Relaxed structures: ZrAuAl

In ZrAuAl, a fraction x of the Zr atoms was replaced by Hf. Every composition used one cell of 12 atoms with 4 of these sites, and the atoms and the lattice relaxed.

ZrAuAl (Amm2), relaxed in r2SCAN (our DFT code) (doubtful: the cells may differ in a second way, such as a distortion that only some of them made, so their differences needn't come from the stated change):
{"group": "Amm2", "cell": {"a": 3.263, "b": 4.426, "c": 7.67}, "sites": [["Al", "2b", 0.5, 0, 0.6667], ["Au", "2b", 0.5, 0, 0.3333], ["Zr", "2a", 0, 0, 0.9999]]}

ZrAuAl (Amm2), relaxed in PBEsol (our DFT code) (doubtful: it relaxed to a cell whose proportions differ from the given one's by over 8%):
{"group": "Amm2", "cell": {"a": 6.428, "b": 4.412, "c": 7.644}, "sites": [["Al", "4c", 0.252, 0, 0.6667], ["Au", "4c", 0.248, 0, 0.3333], ["Zr", "2a", 0, 0, 0.9999], ["Zr", "2b", 0.5, 0, 0]]}

ZrAuAl (Amm2), relaxed in mBEEF (VASP) (doubtful: the cells may differ in a second way, such as a distortion that only some of them made, so their differences needn't come from the stated change):
{"group": "Amm2", "cell": {"a": 3.254, "b": 4.393, "c": 7.613}, "sites": [["Al", "2b", 0.5, 0, 0.6667], ["Au", "2b", 0.5, 0, 0.3333], ["Zr", "2a", 0, 0, 0.9999]]}

ZrAuAl (Amm2), relaxed in r2SCAN+D3(BJ) (our DFT code):
{"group": "Amm2", "cell": {"a": 3.235, "b": 4.41, "c": 7.64}, "sites": [["Al", "2b", 0.5, 0, 0.6667], ["Au", "2b", 0.5, 0, 0.3333], ["Zr", "2a", 0, 0, 0.9999]]}

ZrAuAl (Amm2), relaxed in HSEsol (our DFT code) (doubtful: the cells may differ in a second way, such as a distortion that only some of them made, so their differences needn't come from the stated change):
{"group": "Amm2", "cell": {"a": 3.222, "b": 4.398, "c": 7.622}, "sites": [["Al", "2b", 0.5, 0, 0.6667], ["Au", "2b", 0.5, 0, 0.3334], ["Zr", "2a", 0, 0, 0.9999]]}

ZrAuAl (Amm2), relaxed in HSE06 (our DFT code) (doubtful: the cells may differ in a second way, such as a distortion that only some of them made, so their differences needn't come from the stated change):
{"group": "Amm2", "cell": {"a": 3.249, "b": 4.426, "c": 7.672}, "sites": [["Al", "2b", 0.5, 0, 0.6667], ["Au", "2b", 0.5, 0, 0.3334], ["Zr", "2a", 0, 0, 0.9999]]}

HfZr3Au4Al4 (Imm2), relaxed in PBEsol (our DFT code) (doubtful: it relaxed to a cell whose proportions differ from the given one's by over 8%):
{"group": "Imm2", "cell": {"a": 4.398, "b": 12.902, "c": 7.619}, "sites": [["Al", "4d", 0, 0.1306, 0.6666], ["Al", "4d", 0, 0.3689, 0.6669], ["Au", "4d", 0, 0.1181, 0.3321], ["Au", "4d", 0, 0.3831, 0.3346], ["Hf", "2a", 0, 0, 0.0002], ["Zr", "2b", 0, 0.5, 0.9997], ["Zr", "4d", 0, 0.2498, 0.9999]]}

HfZr3Au4Al4 (Imm2), relaxed in r2SCAN+D3(BJ) (our DFT code):
{"group": "Imm2", "cell": {"a": 4.328, "b": 13.54, "c": 7.491}, "sites": [["Al", "4d", 0, 0.1382, 0.3334], ["Al", "4d", 0, 0.3608, 0.3331], ["Au", "4d", 0, 0.1077, 0.6683], ["Au", "4d", 0, 0.3927, 0.6651], ["Hf", "2a", 0, 0, 0.0004], ["Zr", "2b", 0, 0.5, 0.9998], ["Zr", "4d", 0, 0.2499, 0]]}

HfZr3Au4Al4 (Imm2), relaxed in HSE06 (our DFT code) (doubtful: the cells may differ in a second way, such as a distortion that only some of them made, so their differences needn't come from the stated change):
{"group": "Imm2", "cell": {"a": 4.346, "b": 13.591, "c": 7.524}, "sites": [["Al", "4d", 0, 0.1387, 0.6665], ["Al", "4d", 0, 0.3605, 0.6669], ["Au", "4d", 0, 0.1074, 0.332], ["Au", "4d", 0, 0.3929, 0.3345], ["Hf", "2a", 0, 0, 0.9996], ["Zr", "2b", 0, 0.5, 0.0005], ["Zr", "4d", 0, 0.2499, 0]]}

HfZrAu2Al2 (Amm2), relaxed in r2SCAN (our DFT code) (doubtful: the cells may differ in a second way, such as a distortion that only some of them made, so their differences needn't come from the stated change):
{"group": "Amm2", "cell": {"a": 6.809, "b": 4.336, "c": 7.505}, "sites": [["Al", "4c", 0.2778, 0, 0.3333], ["Au", "4c", 0.2129, 0, 0.6667], ["Hf", "2a", 0, 0, 0.0001], ["Zr", "2b", 0.5, 0, 0]]}

HfZrAu2Al2 (Amm2), relaxed in PBEsol (our DFT code) (doubtful: it relaxed to a cell whose proportions differ from the given one's by over 8%):
{"group": "Amm2", "cell": {"a": 6.713, "b": 4.327, "c": 7.487}, "sites": [["Al", "4c", 0.275, 0, 0.3332], ["Au", "4c", 0.2148, 0, 0.6667], ["Hf", "2a", 0, 0, 0.0001], ["Zr", "2b", 0.5, 0, 0]]}

HfZrAu2Al2 (Amm2), relaxed in mBEEF (VASP) (doubtful: the cells may differ in a second way, such as a distortion that only some of them made, so their differences needn't come from the stated change):
{"group": "Amm2", "cell": {"a": 6.76, "b": 4.303, "c": 7.446}, "sites": [["Al", "4c", 0.2763, 0, 0.3332], ["Au", "4c", 0.2115, 0, 0.6667], ["Hf", "2a", 0, 0, 0.0001], ["Zr", "2b", 0.5, 0, 0]]}

HfZrAu2Al2 (Amm2), relaxed in r2SCAN+D3(BJ) (our DFT code):
{"group": "Amm2", "cell": {"a": 6.762, "b": 4.319, "c": 7.476}, "sites": [["Al", "4c", 0.2774, 0, 0.3333], ["Au", "4c", 0.2137, 0, 0.6667], ["Hf", "2a", 0, 0, 0.0001], ["Zr", "2b", 0.5, 0, 0]]}

HfZrAu2Al2 (Amm2), relaxed in HSEsol (our DFT code) (doubtful: the cells may differ in a second way, such as a distortion that only some of them made, so their differences needn't come from the stated change):
{"group": "Amm2", "cell": {"a": 6.74, "b": 4.309, "c": 7.461}, "sites": [["Al", "4c", 0.2779, 0, 0.3333], ["Au", "4c", 0.213, 0, 0.6667], ["Hf", "2a", 0, 0, 0.9999], ["Zr", "2b", 0.5, 0, 0]]}

HfZrAu2Al2 (Amm2), relaxed in HSE06 (our DFT code) (doubtful: the cells may differ in a second way, such as a distortion that only some of them made, so their differences needn't come from the stated change):
{"group": "Amm2", "cell": {"a": 6.796, "b": 4.338, "c": 7.511}, "sites": [["Al", "4c", 0.2787, 0, 0.3333], ["Au", "4c", 0.2132, 0, 0.6667], ["Hf", "2a", 0, 0, 0.9999], ["Zr", "2b", 0.5, 0, 0]]}

Hf3ZrAu4Al4 (Imm2), relaxed in PBEsol (our DFT code) (doubtful: it relaxed to a cell whose proportions differ from the given one's by over 8%):
{"group": "Imm2", "cell": {"a": 4.403, "b": 12.712, "c": 7.633}, "sites": [["Al", "4d", 0, 0.1225, 0.3333], ["Al", "4d", 0, 0.3782, 0.3334], ["Au", "4d", 0, 0.1264, 0.6659], ["Au", "4d", 0, 0.3683, 0.6674], ["Hf", "2b", 0, 0.5, 0.997], ["Hf", "4d", 0, 0.2503, 0.0001], ["Zr", "2a", 0, 0, 0.0029]]}

Hf3ZrAu4Al4 (Imm2), relaxed in r2SCAN+D3(BJ) (our DFT code):
{"group": "Imm2", "cell": {"a": 4.4, "b": 12.757, "c": 7.628}, "sites": [["Al", "4d", 0, 0.1243, 0.3334], ["Al", "4d", 0, 0.3759, 0.3332], ["Au", "4d", 0, 0.1256, 0.6658], ["Au", "4d", 0, 0.3702, 0.6675], ["Hf", "2b", 0, 0.5, 0.9977], ["Hf", "4d", 0, 0.2503, 0.0001], ["Zr", "2a", 0, 0, 0.0023]]}

Hf3ZrAu4Al4 (Imm2), relaxed in HSE06 (our DFT code) (doubtful: the cells may differ in a second way, such as a distortion that only some of them made, so their differences needn't come from the stated change):
{"group": "Imm2", "cell": {"a": 4.341, "b": 13.518, "c": 7.515}, "sites": [["Al", "4d", 0, 0.1108, 0.667], ["Al", "4d", 0, 0.3898, 0.6664], ["Au", "4d", 0, 0.1417, 0.3338], ["Au", "4d", 0, 0.3564, 0.3328], ["Hf", "2b", 0, 0.5, 0.0008], ["Hf", "4d", 0, 0.2505, 0.0001], ["Zr", "2a", 0, 0, 0.9991]]}

HfAuAl (Amm2), relaxed in r2SCAN (our DFT code) (doubtful: two programs disagree under PBEsol):
{"group": "Amm2", "cell": {"a": 3.192, "b": 4.417, "c": 7.655}, "sites": [["Al", "2b", 0.5, 0, 0.6667], ["Au", "2b", 0.5, 0, 0.3333], ["Hf", "2a", 0, 0, 0]]}

HfAuAl (Amm2), relaxed in PBEsol (our DFT code) (doubtful: two programs disagree under PBEsol):
{"group": "Amm2", "cell": {"a": 6.311, "b": 4.407, "c": 7.636}, "sites": [["Al", "4c", 0.2503, 0, 0.6667], ["Au", "4c", 0.2497, 0, 0.3333], ["Hf", "2a", 0, 0, 0], ["Hf", "2b", 0.5, 0, 0]]}

HfAuAl (Amm2), relaxed in mBEEF (VASP) (doubtful: the cells may differ in a second way, such as a distortion that only some of them made, so their differences needn't come from the stated change):
{"group": "Amm2", "cell": {"a": 3.157, "b": 4.383, "c": 7.596}, "sites": [["Al", "2b", 0.5, 0, 0.6667], ["Au", "2b", 0.5, 0, 0.3333], ["Hf", "2a", 0, 0, 0]]}

HfAuAl (Amm2), relaxed in r2SCAN+D3(BJ) (our DFT code):
{"group": "Amm2", "cell": {"a": 3.169, "b": 4.401, "c": 7.626}, "sites": [["Al", "2b", 0.5, 0, 0.6667], ["Au", "2b", 0.5, 0, 0.3333], ["Hf", "2a", 0, 0, 0]]}

HfAuAl (Amm2), relaxed in HSEsol (our DFT code) (doubtful: the cells may differ in a second way, such as a distortion that only some of them made, so their differences needn't come from the stated change):
{"group": "Amm2", "cell": {"a": 3.171, "b": 4.392, "c": 7.614}, "sites": [["Al", "2b", 0.5, 0, 0.6667], ["Au", "2b", 0.5, 0, 0.3333], ["Hf", "2a", 0, 0, 0.9999]]}

HfAuAl (Amm2), relaxed in HSE06 (our DFT code) (doubtful: the cells may differ in a second way, such as a distortion that only some of them made, so their differences needn't come from the stated change):
{"group": "Amm2", "cell": {"a": 3.2, "b": 4.422, "c": 7.666}, "sites": [["Al", "2b", 0.5, 0, 0.6667], ["Au", "2b", 0.5, 0, 0.3333], ["Hf", "2a", 0, 0, 0]]}
